Relaxed structures: GeAs2

One point defect at a time was put into a sheet of GeAs2: Ge vacancy (site 2 of 2); As vacancy (site 4 of 4); Ge-on-As antisite (site 4 of 4). The perfect cell has 48 atoms. Its lattice was held, and the atoms relaxed.

A sheet of GeAs2, relaxed in HSE06:
48
Lattice="10.7195 7.4141 0 -10.7195 7.4141 0 0 0 19.3482" pbc="T T F"
As 2.768 3.707 6.683
As -7.952 7.414 6.683
As 2.768 7.414 6.683
As 2.768 11.121 6.683
As -0.565 1.854 7.498
As -0.565 5.561 7.498
As -0.565 9.268 7.498
As -0.565 12.975 7.498
As -6.651 5.561 7.689
As 4.068 5.561 7.689
As -6.651 9.268 7.689
As 4.068 9.268 7.689
Ge 0.845 3.707 8.208
Ge -9.875 7.414 8.208
Ge 0.845 7.414 8.208
Ge 0.845 11.121 8.208
As -3.71 3.707 8.843
As -3.71 7.414 8.843
As 7.01 7.414 8.843
As -3.71 11.121 8.843
Ge -2.195 1.854 9.329
Ge -2.195 5.561 9.329
Ge -2.195 9.268 9.329
Ge -2.195 12.975 9.329
Ge -7.555 5.561 10.019
Ge 3.164 5.561 10.019
Ge -7.555 9.268 10.019
Ge 3.164 9.268 10.019
As 1.65 3.707 10.506
As -9.07 7.414 10.506
As 1.65 7.414 10.506
As 1.65 11.121 10.506
Ge -4.515 3.707 11.14
Ge -4.515 7.414 11.14
Ge 6.205 7.414 11.14
Ge -4.515 11.121 11.14
As -1.291 1.854 11.659
As -1.291 5.561 11.659
As -1.291 9.268 11.659
As -1.291 12.975 11.659
As -5.925 5.561 11.85
As 4.794 5.561 11.85
As -5.925 9.268 11.85
As 4.794 9.268 11.85
As -2.592 3.707 12.665
As -2.592 7.414 12.665
As 8.127 7.414 12.665
As -2.592 11.121 12.665

A sheet of GeAs2, relaxed in PBEsol:
48
Lattice="10.2375 7.4287 0 -10.2375 7.4287 0 0 0 19.3482" pbc="T T F"
As 2.784 3.714 6.689
As -7.453 7.429 6.689
As 2.784 7.429 6.689
As 2.784 11.143 6.689
As -0.618 1.857 7.37
As -0.618 5.572 7.37
As -0.618 9.286 7.37
As -0.618 13 7.37
As -6.202 5.572 7.779
As 4.035 5.572 7.779
As -6.202 9.286 7.779
As 4.035 9.286 7.779
Ge 0.785 3.714 8.11
Ge -9.453 7.429 8.11
Ge 0.785 7.429 8.11
Ge 0.785 11.143 8.11
As -3.689 3.714 8.888
As -3.689 7.429 8.888
As 6.549 7.429 8.888
As -3.689 11.143 8.888
Ge -2.142 1.857 9.291
Ge -2.142 5.572 9.291
Ge -2.142 9.286 9.291
Ge -2.142 13 9.291
Ge -7.261 5.572 10.057
Ge 2.977 5.572 10.057
Ge -7.261 9.286 10.057
Ge 2.977 9.286 10.057
As 1.43 3.714 10.46
As -8.807 7.429 10.46
As 1.43 7.429 10.46
As 1.43 11.143 10.46
Ge -4.334 3.714 11.239
Ge -4.334 7.429 11.239
Ge 5.904 7.429 11.239
Ge -4.334 11.143 11.239
As -1.083 1.857 11.569
As -1.083 5.572 11.569
As -1.083 9.286 11.569
As -1.083 13 11.569
As -5.737 5.572 11.978
As 4.501 5.572 11.978
As -5.737 9.286 11.978
As 4.501 9.286 11.978
As -2.335 3.714 12.659
As -2.335 7.429 12.659
As 7.903 7.429 12.659
As -2.335 11.143 12.659

A sheet of GeAs2, relaxed in r2SCAN:
48
Lattice="10.7101 7.4269 0 -10.7101 7.4269 0 0 0 19.3482" pbc="T T F"
As 2.761 3.713 6.668
As -7.949 7.427 6.668
As 2.761 7.427 6.668
As 2.761 11.14 6.668
As -0.569 1.857 7.496
As -0.569 5.57 7.496
As -0.569 9.284 7.496
As -0.569 12.997 7.496
As -6.641 5.57 7.673
As 4.069 5.57 7.673
As -6.641 9.284 7.673
As 4.069 9.284 7.673
Ge 0.84 3.713 8.199
Ge -9.87 7.427 8.199
Ge 0.84 7.427 8.199
Ge 0.84 11.14 8.199
As -3.703 3.713 8.853
As -3.703 7.427 8.853
As 7.007 7.427 8.853
As -3.703 11.14 8.853
Ge -2.19 1.857 9.336
Ge -2.19 5.57 9.336
Ge -2.19 9.284 9.336
Ge -2.19 12.997 9.336
Ge -7.545 5.57 10.013
Ge 3.165 5.57 10.013
Ge -7.545 9.284 10.013
Ge 3.165 9.284 10.013
As 1.652 3.713 10.495
As -9.058 7.427 10.495
As 1.652 7.427 10.495
As 1.652 11.14 10.495
Ge -4.515 3.713 11.149
Ge -4.515 7.427 11.149
Ge 6.195 7.427 11.149
Ge -4.515 11.14 11.149
As -1.286 1.857 11.676
As -1.286 5.57 11.676
As -1.286 9.284 11.676
As -1.286 12.997 11.676
As -5.924 5.57 11.852
As 4.786 5.57 11.852
As -5.924 9.284 11.852
As 4.786 9.284 11.852
As -2.594 3.713 12.68
As -2.594 7.427 12.68
As 8.116 7.427 12.68
As -2.594 11.14 12.68

A neutral Ge vacancy (site 2 of 2) in a sheet of GeAs2, 48-atom cell, relaxed in HSE06:
47
Lattice="10.7195 7.4141 0 -10.7195 7.4141 0 0 0 19.3482" pbc="T T F"
As 2.689 3.593 6.578
As 2.79 7.375 6.611
As -8.03 7.528 6.578
As 2.79 11.16 6.611
As -0.607 1.854 7.473
As -0.526 5.529 7.475
As -0.529 9.268 7.45
As -0.526 13.006 7.475
As 4.042 5.422 7.598
As -6.677 5.699 7.598
As 4.092 9.268 7.622
Ge 0.879 7.398 8.149
Ge 0.879 11.138 8.149
Ge 0.87 3.647 8.182
Ge -9.849 7.475 8.182
As -3.724 3.717 8.801
As -3.69 7.435 8.816
As 6.995 7.405 8.801
As -3.69 11.101 8.816
Ge -2.225 1.854 9.296
Ge -2.192 5.558 9.286
Ge -2.15 9.268 9.296
Ge -2.192 12.978 9.286
As -7.29 9.268 9.798
Ge 3.187 5.511 9.945
Ge -7.532 5.61 9.945
Ge 3.186 9.268 9.953
As 1.685 7.388 10.441
As 1.685 11.147 10.441
As 1.776 3.582 10.474
As -8.943 7.539 10.474
Ge -4.516 3.714 11.099
Ge -4.485 7.43 11.127
Ge 6.204 7.408 11.099
Ge -4.485 11.105 11.127
As -1.309 1.854 11.62
As -1.279 5.544 11.611
As -1.247 9.268 11.625
As -1.279 12.991 11.611
As 4.803 5.548 11.791
As -5.917 5.573 11.791
As 4.797 9.268 11.799
As -5.926 9.268 11.866
As -2.599 3.71 12.627
As -2.547 7.412 12.635
As 8.121 7.411 12.627
As -2.547 11.123 12.635

A neutral Ge vacancy (site 2 of 2) in a sheet of GeAs2, 48-atom cell, relaxed in PBEsol:
47
Lattice="10.2375 7.4287 0 -10.2375 7.4287 0 0 0 19.3482" pbc="T T F"
As 2.747 3.264 6.695
As 2.875 7.314 6.66
As -7.491 7.879 6.695
As 2.875 11.258 6.66
As -0.724 1.857 7.349
As -0.534 5.523 7.323
As -0.525 9.286 7.308
As -0.534 13.049 7.323
As 4.092 9.286 7.744
As 4.039 5.32 7.751
As -6.198 5.823 7.751
Ge 0.859 7.399 8.047
Ge 0.859 11.173 8.047
Ge 0.785 3.609 8.115
Ge -9.453 7.534 8.115
As -3.781 3.756 8.825
As 6.456 7.387 8.825
As -3.653 7.474 8.83
As -3.653 11.097 8.83
Ge -2.276 1.857 9.216
Ge -2.15 5.568 9.187
Ge -2.046 9.286 9.236
Ge -2.15 13.003 9.187
As -7.03 9.286 9.906
Ge 2.984 5.489 10.014
Ge -7.254 5.654 10.014
Ge 3 9.286 10.008
As 1.471 7.396 10.403
As 1.471 11.176 10.403
As 1.495 3.592 10.49
As -8.742 7.551 10.49
Ge -4.361 3.74 11.195
Ge -4.283 7.448 11.202
Ge 5.876 7.403 11.195
Ge -4.283 11.124 11.202
As -1.159 1.857 11.457
As -1.072 5.543 11.453
As -1.005 9.286 11.517
As -1.072 13.029 11.453
As 4.511 5.526 11.935
As -5.727 5.617 11.935
As 4.505 9.286 11.937
As -5.694 9.286 12.007
As -2.346 3.727 12.585
As -2.26 7.418 12.592
As 7.891 7.416 12.585
As -2.26 11.154 12.592

A neutral Ge vacancy (site 2 of 2) in a sheet of GeAs2, 48-atom cell, relaxed in r2SCAN:
47
Lattice="10.7101 7.4269 0 -10.7101 7.4269 0 0 0 19.3482" pbc="T T F"
As 2.667 3.758 6.524
As -8.043 7.382 6.524
As 2.772 7.427 6.607
As 2.772 11.14 6.607
As -0.576 1.857 7.456
As -0.537 5.549 7.473
As -0.545 9.284 7.456
As -0.537 13.019 7.473
As 4.03 5.498 7.591
As -6.68 5.642 7.591
As 4.085 9.284 7.631
Ge 0.885 3.672 8.153
Ge 0.864 7.415 8.155
Ge -9.826 7.468 8.153
Ge 0.864 11.152 8.155
As -3.698 3.715 8.809
As -3.69 7.442 8.825
As 7.012 7.425 8.809
As -3.69 11.125 8.825
Ge -2.185 1.857 9.295
Ge -2.185 5.569 9.298
Ge -2.16 9.284 9.306
Ge -2.185 12.998 9.298
As -7.282 9.284 9.765
Ge 3.187 5.538 9.951
Ge -7.523 5.603 9.951
Ge 3.177 9.284 9.968
As 1.781 3.6 10.447
As 1.674 7.405 10.448
As -8.929 7.541 10.447
As 1.674 11.162 10.448
Ge -4.505 3.713 11.104
Ge -4.488 7.438 11.135
Ge 6.205 7.428 11.104
Ge -4.488 11.13 11.135
As -1.283 1.857 11.637
As -1.271 5.557 11.63
As -1.25 9.284 11.642
As -1.271 13.011 11.63
As -5.908 5.571 11.796
As 4.802 5.569 11.796
As -5.93 9.284 11.847
As 4.795 9.284 11.808
As -2.589 3.711 12.64
As 8.121 7.429 12.64
As -2.554 7.424 12.652
As -2.554 11.143 12.652

A neutral As vacancy (site 4 of 4) in a sheet of GeAs2, 48-atom cell, spin-polarized, relaxed in HSE06:
47
Lattice="10.7195 7.4141 0 -10.7195 7.4141 0 0 0 19.3482" pbc="T T F"
As 2.771 7.384 6.757
As 2.771 11.151 6.757
As 3.066 3.47 7.22
As -7.654 7.651 7.22
As -0.541 5.565 7.447
As -0.541 12.97 7.447
As -0.534 1.854 7.49
As -0.542 9.268 7.472
As 4.038 9.268 7.756
As -6.629 5.51 7.892
As 4.091 5.611 7.892
Ge 0.835 3.728 8.232
Ge -9.885 7.393 8.232
Ge 0.832 7.412 8.244
Ge 0.832 11.123 8.244
As -3.706 7.392 8.731
As -3.706 11.143 8.731
As -3.728 3.689 8.803
As 6.991 7.432 8.803
Ge -2.205 5.541 9.248
Ge -2.221 9.268 9.25
Ge -2.205 12.994 9.248
Ge -2.193 1.854 9.303
Ge -7.568 9.268 9.538
Ge 3.111 9.268 10.075
Ge -7.637 5.559 10.151
Ge 3.083 5.562 10.151
As 1.624 3.629 10.541
As -9.095 7.492 10.541
As 1.571 7.429 10.574
As 1.571 11.106 10.574
Ge -4.53 7.39 11.013
Ge -4.53 11.145 11.013
Ge -4.533 3.708 11.111
Ge 6.186 7.413 11.111
As -6.011 9.268 11.445
As -1.296 1.854 11.632
As -1.316 5.561 11.586
As -1.322 9.268 11.574
As -1.316 12.974 11.586
As 4.816 5.55 11.882
As -5.903 5.571 11.882
As 4.793 9.268 11.859
As -2.601 3.714 12.621
As -2.634 7.425 12.571
As 8.119 7.407 12.621
As -2.634 11.11 12.571

A neutral As vacancy (site 4 of 4) in a sheet of GeAs2, 48-atom cell, spin-polarized, relaxed in PBEsol:
47
Lattice="10.2375 7.4287 0 -10.2375 7.4287 0 0 0 19.3482" pbc="T T F"
As 2.811 7.381 6.785
As 2.811 11.191 6.785
As 3.078 3.43 7.306
As -0.569 5.575 7.306
As -7.159 7.713 7.306
As -0.566 9.286 7.337
As -0.569 12.996 7.306
As -0.583 1.857 7.373
As 4.014 9.286 7.862
As -6.196 5.544 8.033
As 4.041 5.599 8.033
Ge 0.779 3.731 8.148
Ge -9.458 7.412 8.148
Ge 0.788 7.424 8.148
Ge 0.788 11.147 8.148
As -3.706 3.693 8.841
As -3.672 7.41 8.756
As 6.532 7.45 8.841
As -3.672 11.162 8.756
Ge -2.146 5.549 9.179
Ge -2.151 9.286 9.198
Ge -2.146 13.023 9.179
Ge -2.134 1.857 9.272
Ge -7.245 9.286 9.496
Ge 2.922 9.286 10.12
Ge -7.372 5.59 10.217
Ge 2.865 5.553 10.217
As 1.349 3.641 10.531
As 1.348 7.446 10.536
As -8.889 7.502 10.531
As 1.348 11.126 10.536
Ge -4.336 7.402 11.096
Ge -4.336 11.17 11.096
Ge -4.354 3.723 11.202
Ge 5.883 7.42 11.202
As -1.091 5.544 11.459
As -5.831 9.286 11.524
As -1.111 9.286 11.473
As -1.091 13.028 11.459
As -1.096 1.857 11.557
As -5.703 5.592 12.014
As 4.534 5.551 12.014
As 4.511 9.286 11.987
As -2.357 7.426 12.55
As -2.357 11.146 12.55
As -2.349 3.734 12.612
As 7.889 7.409 12.612

A neutral As vacancy (site 4 of 4) in a sheet of GeAs2, 48-atom cell, spin-polarized, relaxed in r2SCAN:
47
Lattice="10.7101 7.4269 0 -10.7101 7.4269 0 0 0 19.3482" pbc="T T F"
As 2.76 7.401 6.738
As 2.76 11.166 6.738
As 3.061 3.494 7.192
As -7.649 7.646 7.192
As -0.548 5.575 7.445
As -0.548 12.992 7.445
As -0.534 1.857 7.486
As -0.551 9.284 7.471
As 4.037 9.284 7.735
As -6.621 5.514 7.871
As 4.09 5.626 7.871
Ge 0.834 3.737 8.218
Ge -9.876 7.404 8.218
Ge 0.825 7.426 8.232
Ge 0.825 11.141 8.232
As -3.702 7.407 8.745
As -3.702 11.16 8.745
As -3.715 3.693 8.813
As 6.995 7.447 8.813
Ge -2.179 1.857 9.312
Ge -2.201 5.553 9.256
Ge -2.216 9.284 9.26
Ge -2.201 13.015 9.256
Ge -7.563 9.284 9.548
Ge -7.626 5.564 10.141
Ge 3.084 5.577 10.141
Ge 3.113 9.284 10.064
As 1.625 3.645 10.53
As -9.085 7.495 10.53
As 1.574 7.444 10.563
As 1.574 11.123 10.563
Ge -4.53 7.403 11.027
Ge -4.53 11.165 11.027
Ge -4.531 3.712 11.118
Ge 6.179 7.428 11.118
As -6.006 9.284 11.458
As -1.311 5.57 11.604
As -1.318 9.284 11.594
As -1.311 12.997 11.604
As -1.287 1.857 11.652
As -5.903 5.577 11.881
As 4.807 5.563 11.881
As 4.784 9.284 11.858
As -2.602 3.72 12.637
As -2.634 7.437 12.59
As 8.108 7.421 12.637
As -2.634 11.13 12.59

A neutral Ge-on-As antisite (site 4 of 4) in a sheet of GeAs2, 48-atom cell, spin-polarized, relaxed in HSE06:
48
Lattice="10.7195 7.4141 0 -10.7195 7.4141 0 0 0 19.3482" pbc="T T F"
As 2.788 3.787 6.635
As -7.932 7.334 6.635
As 2.773 7.431 6.696
As 2.773 11.104 6.696
As -0.527 1.854 7.479
As -0.554 5.561 7.493
As -0.572 9.268 7.497
As -0.554 12.974 7.493
As -6.651 5.528 7.709
As 4.069 5.593 7.709
Ge -6.808 9.268 7.725
As 4.07 9.268 7.708
Ge 0.881 3.71 8.194
Ge -9.838 7.411 8.194
Ge 0.843 7.419 8.214
Ge 0.843 11.116 8.214
As -3.7 3.697 8.826
As -3.74 7.422 8.84
As 7.019 7.424 8.826
As -3.74 11.114 8.84
Ge -2.166 1.854 9.311
Ge -2.206 5.564 9.308
Ge -2.215 9.268 9.316
Ge -2.206 12.971 9.308
Ge -7.563 5.555 10.036
Ge 3.157 5.566 10.036
Ge 3.161 9.268 10.033
Ge -7.553 9.268 10.108
As 1.638 3.717 10.521
As -9.081 7.404 10.521
As 1.641 7.419 10.516
As 1.641 11.116 10.516
Ge -4.505 3.702 11.127
Ge -4.522 7.414 11.15
Ge 6.215 7.42 11.127
Ge -4.522 11.121 11.15
As -1.273 1.854 11.646
As -1.292 5.564 11.635
As -1.303 9.268 11.641
As -1.292 12.971 11.635
As -5.918 5.548 11.854
As 4.801 5.573 11.854
As -5.909 9.268 11.916
As 4.806 9.268 11.852
As -2.579 3.706 12.648
As 8.141 7.415 12.648
As -2.59 7.41 12.658
As -2.59 11.125 12.658

A neutral Ge-on-As antisite (site 4 of 4) in a sheet of GeAs2, 48-atom cell, spin-polarized, relaxed in PBEsol:
48
Lattice="10.2375 7.4287 0 -10.2375 7.4287 0 0 0 19.3482" pbc="T T F"
As 2.873 3.745 6.7
As -7.364 7.398 6.7
As 2.806 7.436 6.713
As 2.806 11.136 6.713
As -0.554 1.857 7.349
As -0.61 9.286 7.35
As -0.582 5.563 7.355
As -0.582 13.009 7.355
As -6.212 5.55 7.849
As 4.025 5.593 7.849
As 4.037 9.286 7.811
Ge -6.23 9.286 7.916
Ge 0.849 3.709 8.108
Ge -9.389 7.434 8.108
Ge 0.788 7.431 8.114
Ge 0.788 11.141 8.114
As -3.742 7.447 8.842
As -3.742 11.125 8.842
As -3.675 3.698 8.851
As 6.562 7.445 8.851
Ge -2.154 5.572 9.242
Ge -2.176 9.286 9.239
Ge -2.154 13 9.242
Ge -2.096 1.857 9.261
Ge -7.298 5.567 10.108
Ge 2.939 5.576 10.108
Ge 2.965 9.286 10.078
Ge -7.29 9.286 10.175
As 1.388 3.722 10.497
As -8.849 7.421 10.497
As 1.402 7.442 10.475
As 1.402 11.13 10.475
Ge -4.326 3.71 11.208
Ge -4.366 7.44 11.219
Ge 5.912 7.433 11.208
Ge -4.366 11.132 11.219
As -1.101 5.583 11.526
As -1.124 9.286 11.516
As -1.101 12.989 11.526
As -1.067 1.857 11.555
As -5.724 5.559 11.982
As 4.514 5.585 11.982
As 4.518 9.286 11.974
As -5.732 9.286 12.058
As -2.33 3.719 12.629
As -2.363 7.433 12.62
As 7.908 7.424 12.629
As -2.363 11.139 12.62

A neutral Ge-on-As antisite (site 4 of 4) in a sheet of GeAs2, 48-atom cell, spin-polarized, relaxed in r2SCAN:
48
Lattice="10.7101 7.4269 0 -10.7101 7.4269 0 0 0 19.3482" pbc="T T F"
As 2.787 3.785 6.627
As -7.923 7.355 6.627
As 2.767 7.444 6.682
As 2.767 11.123 6.682
As -0.532 1.857 7.477
As -0.556 5.57 7.49
As -0.577 9.284 7.494
As -0.556 12.997 7.49
As -6.643 5.538 7.694
As 4.067 5.602 7.694
Ge -6.787 9.284 7.717
As 4.071 9.284 7.692
Ge 0.877 3.715 8.186
Ge -9.834 7.425 8.186
Ge 0.837 7.432 8.205
Ge 0.837 11.135 8.205
As -3.692 3.703 8.835
As -3.733 7.434 8.847
As 7.018 7.437 8.835
As -3.733 11.133 8.847
Ge -2.16 1.857 9.318
Ge -2.199 5.573 9.313
Ge -2.209 9.284 9.321
Ge -2.199 12.995 9.313
Ge -7.554 5.565 10.031
Ge 3.156 5.576 10.031
Ge 3.162 9.284 10.026
Ge -7.542 9.284 10.099
As 1.641 3.723 10.513
As -9.069 7.418 10.513
As 1.642 7.432 10.506
As 1.642 11.135 10.506
Ge -4.505 3.708 11.135
Ge 6.205 7.432 11.135
Ge -4.523 7.427 11.157
Ge -4.523 11.141 11.157
As -1.268 1.857 11.663
As -1.286 5.574 11.65
As -1.298 9.284 11.656
As -1.286 12.994 11.65
As -5.918 5.557 11.856
As 4.792 5.583 11.856
As -5.909 9.284 11.916
As 4.797 9.284 11.853
As -2.581 3.713 12.663
As -2.592 7.423 12.671
As 8.129 7.427 12.663
As -2.592 11.144 12.671
